Relaxed structures: Ni2In3

Films of Ni2In3 with (0001) faces were cut to different thicknesses. Each has the bulk's composition, and bare surfaces. The in-plane lattice was held at the bulk's, and all atoms relaxed.

The (0001) surface of Ni2In3 (P-3m1), 5.3 Å film, relaxed in PBEsol (GPAW):
5
Lattice="4.3488 0 0 -2.1744 3.7662 0 0 0 16.7388" pbc="T T F"
In 2.174 1.255 6.504
Ni 0 2.511 7.562
In 0 0 8.369
Ni 2.174 1.255 9.176
In 0 2.511 10.235

The (0001) surface of Ni2In3 (P-3m1), 10.5 Å film, relaxed in PBEsol (GPAW):
10
Lattice="4.3488 0 0 -2.1744 3.7662 0 0 0 22.0119" pbc="T T F"
In 2.174 1.255 6.533
Ni 0 2.511 7.596
In 0 0 8.311
Ni 2.174 1.255 9.192
In 0 2.511 10.191
In 2.174 1.255 11.821
Ni 0 2.511 12.82
In 0 0 13.701
Ni 2.174 1.255 14.416
In 0 2.511 15.479
